Relaxed structures: HfWO5

In HfWO5, every Hf atom was replaced by V, Mo or Sn. Each began in the structure of HfWO5, and the atoms and the lattice relaxed within its symmetry.

MoWO5 (I4mm), held on the lattice of HfWO5, relaxed in PBEsol (VASP):
{"group": "I4mm", "cell": {"a": 5.279, "c": 9.633}, "sites": [["Mo", "2a", 0, 0, 0.2002], ["O", "2a", 0, 0, 0.9991], ["O", "8c", 0.2482, 0.2482, 0.7495], ["W", "2a", 0, 0, 0.8027]]}
